Relaxed structures: WO3

Films of WO3 with (100) faces were cut to different thicknesses. Each has the bulk's composition, and bare surfaces. The in-plane lattice was held at the bulk's, and all atoms relaxed.

The (100) surface of WO3 (P4/ncc), 5.3 Å film, relaxed in PBE (VASP):
16
Lattice="5.3401 0 0 0 7.9701 0 0 0 18.0759" pbc="T T F"
O 3.456 2.153 6.573
O 1.885 6.138 6.573
W 2.672 2.351 8.092
W 2.668 6.336 8.092
O 2.818 0.143 8.198
O 2.522 4.128 8.198
O 0.863 1.859 8.282
O 4.477 5.844 8.282
O 3.533 2.126 9.794
O 1.807 6.111 9.794
O 0.148 3.842 9.878
O 5.192 7.827 9.878
W 0.002 1.634 9.984
W 5.338 5.619 9.984
O 0.786 1.832 11.503
O 4.555 5.817 11.503

The (100) surface of WO3 (P4/ncc), 8.0 Å film, relaxed in PBE (VASP):
24
Lattice="5.3401 0 0 0 7.9701 0 0 0 20.7462" pbc="T T F"
O 2.93 2.037 6.351
O 2.41 6.022 6.351
W 2.547 2.277 8.012
W 2.793 6.262 8.012
O 2.762 0.075 8.146
O 2.578 4.06 8.146
O 0.81 1.899 8.614
O 4.53 5.884 8.614
O 3.743 2.021 9.467
O 1.597 6.006 9.467
W 0 1.682 10.373
O 0 3.902 10.373
W 0 5.667 10.373
O 0 7.887 10.373
O 1.597 2.021 11.279
O 3.743 6.006 11.279
O 4.53 1.899 12.132
O 0.81 5.884 12.132
O 2.578 0.075 12.6
O 2.762 4.06 12.6
W 2.793 2.277 12.734
W 2.547 6.262 12.734
O 2.41 2.037 14.395
O 2.93 6.022 14.395

The (100) surface of WO3 (P4/ncc), 10.7 Å film, relaxed in PBE (VASP):
32
Lattice="5.3401 0 0 0 7.9701 0 0 0 23.4165" pbc="T T F"
O 2.981 2.221 6.361
O 2.359 6.206 6.361
W 2.594 2.433 8.026
W 2.746 6.418 8.026
O 2.991 0.21 8.149
O 2.349 4.195 8.149
O 0.958 1.8 8.738
O 4.383 5.785 8.738
O 3.919 2.356 9.348
O 1.421 6.342 9.348
W 0.022 1.749 10.412
W 5.318 5.734 10.412
O 5.031 0.018 10.451
O 0.31 4.003 10.451
O 1.608 1.811 11.44
O 3.732 5.796 11.44
O 4.278 2.174 11.976
O 1.062 6.159 11.976
W 2.692 2.236 13.004
O 2.361 3.967 12.966
W 2.648 6.221 13.004
O 2.98 7.952 12.966
O 1.249 1.629 14.068
O 4.091 5.614 14.068
O 3.628 2.185 14.679
O 1.712 6.17 14.679
O 0.321 3.775 15.267
O 5.019 7.76 15.267
W 5.264 1.552 15.39
W 0.076 5.537 15.39
O 0.311 1.764 17.055
O 5.029 5.749 17.055

The (100) surface of WO3 (P4/ncc), 13.4 Å film, relaxed in PBE (VASP):
40
Lattice="5.3401 0 0 0 7.9701 0 0 0 26.0868" pbc="T T F"
O 2.903 2.079 6.344
O 2.437 6.064 6.344
W 2.573 2.313 8.018
W 2.767 6.298 8.018
O 2.85 0.107 8.151
O 2.49 4.092 8.151
O 0.903 1.838 8.732
O 4.437 5.823 8.732
O 3.855 2.123 9.386
O 1.485 6.108 9.386
W 0.004 1.699 10.441
W 5.336 5.685 10.441
O 0.112 3.92 10.474
O 5.228 7.905 10.474
O 1.611 1.92 11.462
O 3.729 5.905 11.462
O 4.254 1.978 11.994
O 1.086 5.963 11.994
W 2.67 2.201 13.043
O 2.67 3.972 13.043
W 2.67 6.186 13.043
O 2.67 7.957 13.043
O 1.086 1.978 14.093
O 4.254 5.963 14.093
O 3.729 1.92 14.625
O 1.611 5.905 14.625
W 5.336 1.699 15.645
O 5.228 3.92 15.613
W 0.004 5.685 15.645
O 0.112 7.905 15.613
O 1.485 2.123 16.701
O 3.855 6.108 16.701
O 4.437 1.838 17.355
O 0.903 5.823 17.355
O 2.49 0.107 17.936
O 2.85 4.092 17.936
W 2.767 2.313 18.068
W 2.573 6.298 18.068
O 2.437 2.079 19.743
O 2.903 6.064 19.743
